Relaxed structures: BaSrTi2O6

The Ba and Sr atoms of BaSrTi2O6 were arranged in different patterns on the sites that they share. All patterns used one cell of 20 atoms with 4 of these sites, and the atoms and the lattice relaxed.

BaSrTi2O6 (P4/mmm), P4/mmm order with 67% unlike pairs, relaxed in PBEsol (VASP):
{"group": "P4/mmm", "cell": {"a": 5.576, "c": 3.937}, "sites": [["Ba", "1d", 0.5, 0.5, 0.5], ["O", "2e", 0, 0.5, 0.5], ["O", "4j", 0.246, 0.246, 0], ["Sr", "1b", 0, 0, 0.5], ["Ti", "2f", 0, 0.5, 0]]}

BaSrTi2O6 (P4/mmm), P4/mmm order with 33% unlike pairs, relaxed in PBEsol (VASP):
{"group": "P4/mmm", "cell": {"a": 3.941, "c": 7.877}, "sites": [["Ba", "1c", 0.5, 0.5, 0], ["O", "1a", 0, 0, 0], ["O", "1b", 0, 0, 0.5], ["O", "4i", 0, 0.5, 0.2585], ["Sr", "1d", 0.5, 0.5, 0.5], ["Ti", "2g", 0, 0, 0.255]]}
